Relaxed structures: HFeO2

In HFeO2, every Fe atom was replaced by Sc, Cr or Mn. Each began in the structure of HFeO2, and the atoms and the lattice relaxed within its symmetry.

HScO2 (Pnma), relaxed in PBE:
{"group": "Pnma", "cell": {"a": 10.365, "b": 3.234, "c": 4.819}, "sites": [["H", "4c", 0.0912, 0.25, 0.1173], ["O", "4c", 0.0595, 0.25, 0.3118], ["O", "4c", 0.1948, 0.25, 0.816], ["Sc", "4c", 0.1455, 0.75, 0.5724]]}

HCrO2 (Pnma), spin-polarized, relaxed in PBE:
{"group": "Pnma", "cell": {"a": 9.856, "b": 3.01, "c": 4.474}, "sites": [["Cr", "4c", 0.1399, 0.75, 0.9531], ["H", "4c", 0.0953, 0.25, 0.4143], ["O", "4c", 0.0571, 0.25, 0.2031], ["O", "4c", 0.1955, 0.25, 0.6983]]}

HMnO2 (Pnma), spin-polarized, unstable to distortion according to a learned potential, relaxed in PBE (doubtful: the cell's symmetry or starting geometry may have kept it from a lower structure):
{"group": "Pnma", "cell": {"a": 9.628, "b": 3.164, "c": 4.501}, "sites": [["H", "4c", 0.0854, 0.25, 0.4118], ["Mn", "4c", 0.1435, 0.75, 0.9519], ["O", "4c", 0.0488, 0.25, 0.2024], ["O", "4c", 0.2009, 0.25, 0.6883]]}

HScO2 (Pnma), held on the lattice of HFeO2, relaxed in PBE:
{"group": "Pnma", "cell": {"a": 10.025, "b": 3.02, "c": 4.662}, "sites": [["H", "4c", 0.0969, 0.25, 0.0956], ["O", "4c", 0.0598, 0.25, 0.2979], ["O", "4c", 0.1892, 0.25, 0.8334], ["Sc", "4c", 0.1418, 0.75, 0.5705]]}
